Relaxed structures: RhIrO4

A uniaxial stress strained RhIrO4 along [100]. Positive strain is tensile. Indices refer to the conventional cell of the ordered crystal (Pmn21). On the tetragonal axes of the simpler crystal in which Rh and Ir aren't told apart, [100] is of the type <001>. The atoms and the rest of the lattice relaxed, so that the only stress is the imposed one.

RhIrO4 (Pmn21), +0.75% uniaxial strain along [100], relaxed in PBEsol (VASP):
{"group": "Pmn2_1", "cell": {"a": 3.148, "b": 8.924, "c": 4.467}, "sites": [["Ir", "2a", 0, 0.3731, 0.0018], ["O", "2a", 0, 0.0295, 0.69], ["O", "2a", 0, 0.2209, 0.3084], ["O", "2a", 0, 0.5295, 0.6934], ["O", "2a", 0, 0.7205, 0.3086], ["Rh", "2a", 0, 0.877, 0.9978]]}

RhIrO4 (Pmn21), +1.5% uniaxial strain along [100], relaxed in PBEsol (VASP):
{"group": "Pmn2_1", "cell": {"a": 3.172, "b": 8.902, "c": 4.456}, "sites": [["Ir", "2a", 0, 0.3732, 0.0017], ["O", "2a", 0, 0.0298, 0.6895], ["O", "2a", 0, 0.2206, 0.3091], ["O", "2a", 0, 0.5299, 0.6924], ["O", "2a", 0, 0.7202, 0.3093], ["Rh", "2a", 0, 0.877, 0.9979]]}

RhIrO4 (Pmn21), +2.25% uniaxial strain along [100], relaxed in PBEsol (VASP):
{"group": "Pmn2_1", "cell": {"a": 3.195, "b": 8.88, "c": 4.446}, "sites": [["Ir", "2a", 0, 0.3732, 0.0016], ["O", "2a", 0, 0.0301, 0.689], ["O", "2a", 0, 0.2203, 0.3099], ["O", "2a", 0, 0.5302, 0.6915], ["O", "2a", 0, 0.7198, 0.31], ["Rh", "2a", 0, 0.8769, 0.998]]}

RhIrO4 (Pmn21), +2.25% uniaxial strain along [100], other dimensions held, relaxed in PBEsol (VASP):
{"group": "Pmn2_1", "cell": {"a": 3.195, "b": 8.947, "c": 4.479}, "sites": [["Ir", "2a", 0, 0.3733, 0.0019], ["O", "2a", 0, 0.03, 0.6892], ["O", "2a", 0, 0.2208, 0.309], ["O", "2a", 0, 0.53, 0.6923], ["O", "2a", 0, 0.7197, 0.31], ["Rh", "2a", 0, 0.8769, 0.9976]]}
